Relaxed structures: Bi2Se3O10

Biaxial strain was applied to Bi2Se3O10 in the (001) plane. Positive strain is tensile. The atoms and the rest of the lattice relaxed, so that the only stress is the imposed one.

Bi2Se3O10 (C2/c), relaxed in PBE (VASP):
{"group": "C2/c", "cell": {"a": 16.17, "b": 7.882, "c": 8.114, "beta": 111.79}, "sites": [["Bi", "8f", 0.177, 0.3381, 0.1461], ["O", "8f", 0.0197, 0.2698, 0.933], ["O", "8f", 0.0931, 0.495, 0.3028], ["O", "8f", 0.1261, 0.1267, 0.2666], ["O", "8f", 0.1944, 0.2216, 0.6156], ["O", "8f", 0.2062, 0.101, 0.0154], ["Se", "4e", 0, 0.388, 0.75], ["Se", "8f", 0.1286, 0.0704, 0.4749]]}

Bi2Se3O10 (C2/c), -1.2% biaxial strain in the (001) plane, relaxed in PBE (VASP):
{"group": "C2/c", "cell": {"a": 15.975, "b": 7.787, "c": 8.14, "beta": 111.67}, "sites": [["Bi", "8f", 0.1782, 0.3409, 0.1476], ["O", "8f", 0.0187, 0.2675, 0.9325], ["O", "8f", 0.094, 0.495, 0.3053], ["O", "8f", 0.1252, 0.1272, 0.2671], ["O", "8f", 0.1932, 0.2253, 0.6153], ["O", "8f", 0.2065, 0.1, 0.0168], ["Se", "4e", 0, 0.3859, 0.75], ["Se", "8f", 0.1269, 0.0719, 0.4744]]}

Bi2Se3O10 (C2/c), -2.4% biaxial strain in the (001) plane, relaxed in PBE (VASP):
{"group": "C2/c", "cell": {"a": 15.781, "b": 7.692, "c": 8.171, "beta": 111.58}, "sites": [["Bi", "8f", 0.1795, 0.3439, 0.1491], ["O", "8f", 0.0177, 0.2653, 0.9318], ["O", "8f", 0.0949, 0.4948, 0.3078], ["O", "8f", 0.1243, 0.1274, 0.2673], ["O", "8f", 0.1922, 0.229, 0.6147], ["O", "8f", 0.2067, 0.0991, 0.018], ["Se", "4e", 0, 0.384, 0.75], ["Se", "8f", 0.1253, 0.0734, 0.4736]]}

Bi2Se3O10 (C2/c), -3.6% biaxial strain in the (001) plane, relaxed in PBE (VASP):
{"group": "C2/c", "cell": {"a": 15.588, "b": 7.598, "c": 8.208, "beta": 111.52}, "sites": [["Bi", "8f", 0.1808, 0.3469, 0.1505], ["O", "8f", 0.0167, 0.2634, 0.931], ["O", "8f", 0.0958, 0.4943, 0.3102], ["O", "8f", 0.1237, 0.1272, 0.2673], ["O", "8f", 0.1912, 0.2324, 0.6138], ["O", "8f", 0.2068, 0.0984, 0.019], ["Se", "4e", 0, 0.3824, 0.75], ["Se", "8f", 0.1236, 0.0748, 0.4724]]}

Bi2Se3O10 (C2/c), -3.6% biaxial strain in the (001) plane, other dimensions held, relaxed in PBE (VASP):
{"group": "C2/c", "cell": {"a": 15.587, "b": 7.598, "c": 8.075, "beta": 111.07}, "sites": [["Bi", "8f", 0.181, 0.3487, 0.1498], ["O", "8f", 0.016, 0.2622, 0.9332], ["O", "8f", 0.0956, 0.4955, 0.3121], ["O", "8f", 0.1223, 0.1284, 0.2669], ["O", "8f", 0.1909, 0.2328, 0.616], ["O", "8f", 0.2071, 0.0978, 0.0196], ["Se", "4e", 0, 0.3811, 0.75], ["Se", "8f", 0.1233, 0.0742, 0.475]]}
